Crystal record: Hf3Pt4 (I4/mmm)

This crystal was derived from Ta3Pt4 (I4/mmm) by replacing Ta by Hf.

How was it computed?
VASP relaxed the cell in r2SCAN, with PBE PAW potentials (Hf_pv, Pt), a 500 eV cutoff, Gaussian smearing of 0.1 eV. A copy was also relaxed with PBEsol (VASP) and the machine-learned potential PET-OMAD-S.

Computing times, on virtual CPUs of a shared Intel Xeon server
Method | k-points | One run
r2SCAN (VASP) | 11×11×11 | 5.5 min on 2 CPUs
PBEsol (VASP) | 11×11×11 | 2.5 min on 2 CPUs
MGGAC (VASP) | 11×11×11 | 5 min on 2 CPUs
rSCAN (VASP) | 11×11×11 | 4.8 min on 2 CPUs
PET-OMAD-S | n/a | under 1 s on 1 CPU
One run is the wall time to compute the 7-atom cell from scratch, at fixed geometry with those k-points, plus any analysis of its bands, orbitals and charges, which differs between methods.

The density of states is a broadened average over interpolated bands, and can be 20% or more from the value at the Fermi level itself.

Where are the atoms?
The crystal is tetragonal (I4/mmm). Its primitive cell in POSCAR format:
Hf3Pt4
1.0
0 -3.5005 0
-3.5005 0 0
1.7503 -1.7503 -10.3081
Hf Pt
3 4
Direct
0 0 0
0.3006 0.6994 0.3987
0.6994 0.3006 0.6013
0.1476 0.8524 0.7048
0.8524 0.1476 0.2952
0.4335 0.5665 0.1329
0.5665 0.4335 0.8671

What is known of its stability?
At 0 K, PET-OMAD-S finds no imaginary vibration in a supercell of 28 atoms.

What does the calculation predict?
Method | Formation energy (eV/atom) | Volume per atom (Å³) | Bulk modulus (GPa) | Density of states at E_F (states/eV per atom)
r2SCAN | −1.061 | 18.04 | n/a | 0.55
PBEsol | −0.970 | 17.62 | n/a | 0.65
PET-OMAD-S | −0.951 | 17.61 | 161 | n/a

It has no band gap in r2SCAN, and the states at the Fermi level are mainly Hf d and Pt d.